Relaxed structures: Hf3Si2

In Hf3Si2, one Si atom in 12 was replaced by Al, As or Sn. All runs used one cell of 30 atoms, in which the atoms and the lattice relaxed.

Al substituting for Si in Hf3Si2 (P4/mbm), 1 in 12, relaxed in r2SCAN:
{"group": "Amm2", "cell": {"a": 10.914, "b": 9.967, "c": 9.954}, "sites": [["Al", "2a", 0, 0, 0.8761], ["Hf", "2b", 0.5, 0, 0.3253], ["Hf", "2b", 0.5, 0, 0.6754], ["Hf", "4c", 0.1669, 0, 0.3267], ["Hf", "4c", 0.1686, 0, 0.6697], ["Hf", "4d", 0, 0.2479, 0.2493], ["Hf", "4e", 0.5, 0.1723, 0.9998], ["Hf", "8f", 0.1685, 0.1769, 0.002], ["Hf", "8f", 0.334, 0.2499, 0.2498], ["Si", "2a", 0, 0, 0.1239], ["Si", "4c", 0.3306, 0, 0.8767], ["Si", "4c", 0.3332, 0, 0.1238], ["Si", "4d", 0, 0.1238, 0.5003], ["Si", "8f", 0.3352, 0.1235, 0.4999]]}

Al substituting for Si in Hf3Si2 (P4/mbm), 1 in 12, relaxed in PBEsol:
{"group": "Amm2", "cell": {"a": 10.791, "b": 9.924, "c": 9.91}, "sites": [["Al", "2a", 0, 0, 0.8759], ["Hf", "2b", 0.5, 0, 0.3246], ["Hf", "2b", 0.5, 0, 0.6761], ["Hf", "4c", 0.1669, 0, 0.3265], ["Hf", "4c", 0.1688, 0, 0.6697], ["Hf", "4d", 0, 0.2477, 0.2493], ["Hf", "4e", 0.5, 0.1725, 0.9997], ["Hf", "8f", 0.1685, 0.1774, 0.0022], ["Hf", "8f", 0.3339, 0.2499, 0.2498], ["Si", "2a", 0, 0, 0.1239], ["Si", "4c", 0.3302, 0, 0.8767], ["Si", "4c", 0.333, 0, 0.1238], ["Si", "4d", 0, 0.1237, 0.5003], ["Si", "8f", 0.3355, 0.1235, 0.4998]]}

Al substituting for Si in Hf3Si2 (P4/mbm), 1 in 12, relaxed in HSE06:
{"group": "Amm2", "cell": {"a": 10.967, "b": 9.978, "c": 9.964}, "sites": [["Al", "2a", 0, 0, 0.8756], ["Hf", "2b", 0.5, 0, 0.3257], ["Hf", "2b", 0.5, 0, 0.6749], ["Hf", "4c", 0.1668, 0, 0.3271], ["Hf", "4c", 0.1684, 0, 0.6693], ["Hf", "4d", 0, 0.2479, 0.2492], ["Hf", "4e", 0.5, 0.1719, 0.9999], ["Hf", "8f", 0.1686, 0.1764, 0.002], ["Hf", "8f", 0.3341, 0.2499, 0.2498], ["Si", "2a", 0, 0, 0.1241], ["Si", "4c", 0.3307, 0, 0.8761], ["Si", "4c", 0.3332, 0, 0.1244], ["Si", "4d", 0, 0.1244, 0.5003], ["Si", "8f", 0.3352, 0.124, 0.5]]}

As substituting for Si in Hf3Si2 (P4/mbm), 1 in 12, relaxed in r2SCAN:
{"group": "Amm2", "cell": {"a": 10.998, "b": 9.887, "c": 9.925}, "sites": [["As", "2a", 0, 0, 0.8719], ["Hf", "2b", 0.5, 0, 0.3268], ["Hf", "2b", 0.5, 0, 0.6728], ["Hf", "4c", 0.1677, 0, 0.3279], ["Hf", "4c", 0.1689, 0, 0.6702], ["Hf", "4d", 0, 0.2486, 0.2486], ["Hf", "4e", 0.5, 0.1727, 0.0002], ["Hf", "8f", 0.1674, 0.1728, 0.0011], ["Hf", "8f", 0.3335, 0.2497, 0.7501], ["Si", "2a", 0, 0, 0.1306], ["Si", "4c", 0.3336, 0, 0.1241], ["Si", "4c", 0.3336, 0, 0.8762], ["Si", "4d", 0, 0.1241, 0.4997], ["Si", "8f", 0.334, 0.1242, 0.4998]]}

As substituting for Si in Hf3Si2 (P4/mbm), 1 in 12, relaxed in PBEsol:
{"group": "Amm2", "cell": {"a": 10.849, "b": 9.849, "c": 9.888}, "sites": [["As", "2a", 0, 0, 0.8723], ["Hf", "2b", 0.5, 0, 0.3264], ["Hf", "2b", 0.5, 0, 0.6733], ["Hf", "4c", 0.1677, 0, 0.3275], ["Hf", "4c", 0.1685, 0, 0.6712], ["Hf", "4d", 0, 0.2487, 0.2487], ["Hf", "4e", 0.5, 0.1733, 0.0002], ["Hf", "8f", 0.1672, 0.173, 0.0008], ["Hf", "8f", 0.3334, 0.2497, 0.7501], ["Si", "2a", 0, 0, 0.1303], ["Si", "4c", 0.3336, 0, 0.1241], ["Si", "4c", 0.3339, 0, 0.8761], ["Si", "4d", 0, 0.1241, 0.4996], ["Si", "8f", 0.3338, 0.1242, 0.4998]]}

As substituting for Si in Hf3Si2 (P4/mbm), 1 in 12, relaxed in HSE06:
{"group": "Amm2", "cell": {"a": 11.032, "b": 9.901, "c": 9.937}, "sites": [["As", "2a", 0, 0, 0.8717], ["Hf", "2b", 0.5, 0, 0.3273], ["Hf", "2b", 0.5, 0, 0.6723], ["Hf", "4c", 0.1677, 0, 0.3283], ["Hf", "4c", 0.1687, 0, 0.67], ["Hf", "4d", 0, 0.2488, 0.2487], ["Hf", "4e", 0.5, 0.1723, 0.0001], ["Hf", "8f", 0.1672, 0.1723, 0.001], ["Hf", "8f", 0.3336, 0.2497, 0.7501], ["Si", "2a", 0, 0, 0.1311], ["Si", "4c", 0.3335, 0, 0.1245], ["Si", "4c", 0.3335, 0, 0.8757], ["Si", "4d", 0, 0.1246, 0.4997], ["Si", "8f", 0.3338, 0.1247, 0.4998]]}

Sn substituting for Si in Hf3Si2 (P4/mbm), 1 in 12, relaxed in r2SCAN:
{"group": "Amm2", "cell": {"a": 11.015, "b": 9.975, "c": 9.981}, "sites": [["Hf", "2b", 0.5, 0, 0.3248], ["Hf", "2b", 0.5, 0, 0.6753], ["Hf", "4c", 0.1687, 0, 0.3283], ["Hf", "4c", 0.1734, 0, 0.6646], ["Hf", "4d", 0, 0.244, 0.2476], ["Hf", "4e", 0.5, 0.171, 0.9998], ["Hf", "8f", 0.171, 0.178, 0.0048], ["Hf", "8f", 0.3356, 0.2498, 0.7499], ["Si", "2a", 0, 0, 0.1318], ["Si", "4c", 0.3318, 0, 0.8764], ["Si", "4c", 0.3337, 0, 0.124], ["Si", "4d", 0, 0.1244, 0.5003], ["Si", "8f", 0.3373, 0.1238, 0.4988], ["Sn", "2a", 0, 0, 0.8722]]}

Sn substituting for Si in Hf3Si2 (P4/mbm), 1 in 12, relaxed in PBEsol:
{"group": "Amm2", "cell": {"a": 10.869, "b": 9.936, "c": 9.942}, "sites": [["Hf", "2b", 0.5, 0, 0.3239], ["Hf", "2b", 0.5, 0, 0.6761], ["Hf", "4c", 0.1686, 0, 0.3279], ["Hf", "4c", 0.1735, 0, 0.6649], ["Hf", "4d", 0, 0.244, 0.2478], ["Hf", "4e", 0.5, 0.1712, 0.9998], ["Hf", "8f", 0.1708, 0.1786, 0.0049], ["Hf", "8f", 0.3353, 0.2498, 0.7499], ["Si", "2a", 0, 0, 0.1317], ["Si", "4c", 0.3314, 0, 0.8762], ["Si", "4c", 0.3335, 0, 0.1241], ["Si", "4d", 0, 0.1245, 0.5004], ["Si", "8f", 0.3377, 0.1239, 0.4987], ["Sn", "2a", 0, 0, 0.872]]}

Sn substituting for Si in Hf3Si2 (P4/mbm), 1 in 12, relaxed in HSE06:
{"group": "Amm2", "cell": {"a": 11.097, "b": 9.973, "c": 9.977}, "sites": [["Hf", "2b", 0.5, 0, 0.3256], ["Hf", "2b", 0.5, 0, 0.6746], ["Hf", "4c", 0.1687, 0, 0.3286], ["Hf", "4c", 0.1732, 0, 0.6644], ["Hf", "4d", 0, 0.2442, 0.2475], ["Hf", "4e", 0.5, 0.1704, 0.9999], ["Hf", "8f", 0.171, 0.1771, 0.0047], ["Hf", "8f", 0.3361, 0.2497, 0.7499], ["Si", "2a", 0, 0, 0.132], ["Si", "4c", 0.332, 0, 0.8758], ["Si", "4c", 0.3339, 0, 0.1244], ["Si", "4d", 0, 0.1249, 0.5002], ["Si", "8f", 0.337, 0.1244, 0.4989], ["Sn", "2a", 0, 0, 0.8722]]}
